Relaxed structures: Na2ZnS2

In Na2ZnS2, every S atom was replaced by O, Se or Te. Each began in the structure of Na2ZnS2, and the atoms and the lattice relaxed within its symmetry.

Na2ZnS2 (P21/c), relaxed in PBE (VASP):
{"group": "P2_1/c", "cell": {"a": 8.925, "b": 7.085, "c": 6.911, "beta": 93.48}, "sites": [["Na", "4e", 0.0505, 0.7361, 0.0115], ["Na", "4e", 0.3206, 0.1692, 0.9459], ["S", "4e", 0.1462, 0.0423, 0.2465], ["S", "4e", 0.4121, 0.6129, 0.1918], ["Zn", "4e", 0.3721, 0.5945, 0.8442]]}

Na2ZnSe2 (P21/c), relaxed in PBE (VASP):
{"group": "P2_1/c", "cell": {"a": 9.256, "b": 7.418, "c": 7.247, "beta": 92.89}, "sites": [["Na", "4e", 0.0565, 0.7346, 0.012], ["Na", "4e", 0.3214, 0.178, 0.9511], ["Se", "4e", 0.1432, 0.0444, 0.2443], ["Se", "4e", 0.4047, 0.6086, 0.1935], ["Zn", "4e", 0.3732, 0.5909, 0.842]]}

Na2ZnSe2 (P21/c), held on the lattice of Na2ZnS2, relaxed in PBE (VASP):
{"group": "P2_1/c", "cell": {"a": 8.925, "b": 7.086, "c": 6.912, "beta": 93.48}, "sites": [["Na", "4e", 0.0629, 0.7357, 0.0119], ["Na", "4e", 0.3273, 0.196, 0.9784], ["Se", "4e", 0.1366, 0.0505, 0.2457], ["Se", "4e", 0.3947, 0.5896, 0.209], ["Zn", "4e", 0.3702, 0.5943, 0.8419]]}
